Relaxed structures: CdZn4Se2Te3

One point defect at a time was put into CdZn4Se2Te3: Zn vacancy (site 3 of 4); Se vacancy (next to 1 Cd and 3 Zn); Se vacancy (next to 2 Cd and 2 Zn). The perfect cell has 30 atoms. Its lattice was held, and the atoms relaxed.

CdZn4Se2Te3 (Cm), relaxed in PBEsol:
{"group": "Cm", "cell": {"a": 21.918, "b": 4.232, "c": 5.986, "beta": 105.67}, "sites": [["Cd", "2a", 0.3062, 0.5, 0.2856], ["Se", "2a", 0.303, 0, 0.0201], ["Se", "2a", 0.4028, 0.5, 0.6626], ["Te", "2a", 0.0998, 0, 0.8577], ["Te", "2a", 0.1997, 0.5, 0.4568], ["Te", "2a", 0.4944, 0, 0.2523], ["Zn", "2a", 0.0973, 0.5, 0.1109], ["Zn", "2a", 0.2031, 0, 0.7144], ["Zn", "2a", 0.3978, 0, 0.8778], ["Zn", "2a", 0.4962, 0.5, 0.5118]]}

A neutral Zn vacancy (site 3 of 4) in CdZn4Se2Te3 (Cm), 30-atom cell, relaxed in PBEsol:
29
Lattice="-1.6384 -4.2315 5.7574 1.6384 -8.463 -5.7574 9.3391 2.1158 5.7343" pbc="T T T"
Te 1.296 -6.358 -4.26
Zn 0.784 -8.463 -2.701
Zn 0.879 -4.23 -2.742
Cd 4.855 -8.454 -1.801
Se 2.368 -8.463 -0.823
Se 2.403 -4.236 -0.823
Te 6.498 -4.4 0.42
Zn 2.12 -10.579 0.489
Te 6.489 -8.273 0.476
Zn 2.128 -2.117 0.474
Zn 2.169 -6.353 0.566
Te -0.325 -6.367 1.477
Te -0.317 -2.108 1.514
Zn 6.014 -2.167 1.691
Se 3.855 -6.359 2.294
Se 3.652 -10.57 2.409
Se 3.661 -2.111 2.402
Zn -0.781 -4.239 2.988
Te 7.566 -6.364 3.573
Cd 3.163 -4.334 3.778
Te 7.682 -2.117 3.764
Cd 3.239 -8.356 3.884
Se 0.742 -4.239 4.915
Zn 7.274 -8.392 5.23
Zn 7.331 -4.294 5.187
Zn 7.26 0.005 5.3
Te 4.855 -4.228 6.043
Zn 4.372 -2.051 7.476
Te 6.053 -2.12 9.529

A neutral Zn vacancy (site 3 of 4) in CdZn4Se2Te3 (Cm), 30-atom cell, relaxed in r2SCAN:
29
Lattice="-1.6533 -4.2629 5.8042 1.6533 -8.5259 -5.8042 9.4079 2.1315 5.7762" pbc="T T T"
Te 1.318 -6.405 -4.288
Zn 0.891 -4.261 -2.767
Zn 0.816 -8.529 -2.724
Cd 4.886 -8.516 -1.832
Se 2.389 -8.526 -0.826
Se 2.406 -4.267 -0.828
Te 6.555 -8.396 0.441
Te 6.558 -4.382 0.394
Zn 2.138 -10.658 0.491
Zn 2.143 -2.132 0.477
Zn 2.164 -6.4 0.562
Te -0.34 -6.411 1.494
Te -0.313 -2.128 1.533
Zn 6.059 -2.17 1.709
Se 3.823 -6.405 2.317
Se 3.68 -10.649 2.417
Se 3.69 -2.123 2.409
Zn -0.788 -4.269 3.017
Te 7.666 -6.407 3.641
Cd 3.175 -4.355 3.805
Te 7.744 -2.133 3.79
Cd 3.241 -8.425 3.905
Se 0.739 -4.269 4.959
Zn 7.376 -4.313 5.231
Zn 7.34 -8.463 5.277
Zn 7.334 0.002 5.339
Te 4.887 -4.258 6.09
Zn 4.402 -2.08 7.547
Te 6.098 -2.138 9.609

A neutral Se vacancy (next to 1 Cd and 3 Zn) in CdZn4Se2Te3 (Cm), 30-atom cell, relaxed in PBEsol:
29
Lattice="-1.6384 -4.2315 5.7574 1.6384 -8.463 -5.7574 9.3391 2.1158 5.7343" pbc="T T T"
Te 1.331 -6.372 -4.261
Zn 0.876 -4.245 -2.799
Zn 1.36 -8.497 -2.558
Cd 3.865 -8.492 -1.679
Se 2.434 -4.15 -0.901
Te 6.273 -8.48 0.142
Te 6.535 -4.193 0.298
Zn 2.1 -2.123 0.502
Zn 2.112 -11.027 0.713
Zn 2.138 -5.872 0.737
Te -0.292 -6.345 1.478
Te -0.365 -2.091 1.457
Zn 6.212 -6.389 1.693
Zn 5.927 -2.092 1.76
Se 3.793 -6.339 2.391
Se 3.577 -1.984 2.435
Se 3.667 -10.74 2.482
Zn -0.808 -4.197 2.941
Te 7.979 -6.36 3.707
Te 7.704 -2.099 3.732
Cd 3.24 -8.521 3.798
Cd 3.244 -4.168 3.836
Se 0.765 -4.313 4.842
Zn 7.369 -8.419 5.191
Zn 7.382 -4.271 5.153
Zn 7.193 0.005 5.224
Te 4.919 -4.242 6.056
Zn 4.363 -2.09 7.458
Te 6.037 -2.111 9.494

A neutral Se vacancy (next to 1 Cd and 3 Zn) in CdZn4Se2Te3 (Cm), 30-atom cell, relaxed in r2SCAN:
29
Lattice="-1.6533 -4.2629 5.8042 1.6533 -8.5259 -5.8042 9.4079 2.1315 5.7762" pbc="T T T"
Te 1.347 -6.412 -4.302
Zn 0.884 -4.279 -2.818
Zn 1.377 -8.562 -2.587
Cd 3.894 -8.562 -1.701
Se 2.447 -4.186 -0.904
Te 6.334 -8.541 0.153
Te 6.588 -4.228 0.294
Zn 2.116 -2.141 0.505
Zn 2.12 -11.131 0.731
Zn 2.141 -5.888 0.764
Te -0.294 -6.391 1.495
Te -0.365 -2.117 1.467
Zn 6.251 -6.433 1.703
Zn 5.978 -2.111 1.764
Se 3.809 -6.38 2.403
Se 3.614 -2.016 2.434
Se 3.695 -10.803 2.478
Zn -0.819 -4.228 2.97
Te 8.027 -6.405 3.738
Cd 3.259 -8.582 3.825
Te 7.763 -2.118 3.757
Cd 3.271 -4.193 3.874
Se 0.765 -4.343 4.887
Zn 7.424 -8.482 5.226
Zn 7.438 -4.302 5.192
Zn 7.251 0.002 5.26
Te 4.959 -4.273 6.106
Zn 4.395 -2.105 7.514
Te 6.08 -2.128 9.569

A neutral Se vacancy (next to 2 Cd and 2 Zn) in CdZn4Se2Te3 (Cm), 30-atom cell, relaxed in PBEsol:
29
Lattice="-1.6384 -4.2315 5.7574 1.6384 -8.463 -5.7574 9.3391 2.1158 5.7343" pbc="T T T"
Te 1.376 -6.313 -4.21
Zn 0.909 -8.467 -2.742
Zn 0.925 -4.204 -2.656
Cd 5.127 -7.796 -2.202
Se 2.559 -8.388 -0.92
Se 2.562 -4.288 -0.836
Zn 1.867 -10.504 0.044
Te 6.452 -4.258 0.318
Te 6.352 -8.53 0.35
Zn 2.161 -6.352 0.514
Zn 2.18 -2.19 0.518
Te -0.302 -6.362 1.535
Te -0.313 -2.135 1.513
Zn 5.948 -2.121 1.749
Zn 5.992 -6.376 1.788
Se 3.637 -6.512 2.487
Se 3.624 -1.944 2.48
Zn -0.827 -4.251 2.985
Cd 3.411 -9.056 3.62
Te 7.714 -6.335 3.809
Cd 3.187 -4.229 3.84
Te 7.703 -2.128 3.769
Se 0.728 -4.253 4.911
Zn 7.31 -8.45 5.316
Zn 7.29 -4.206 5.311
Zn 7.235 -0.062 5.329
Te 4.772 -4.155 6.164
Zn 4.08 -2.103 7.737
Te 5.99 -2.136 9.596
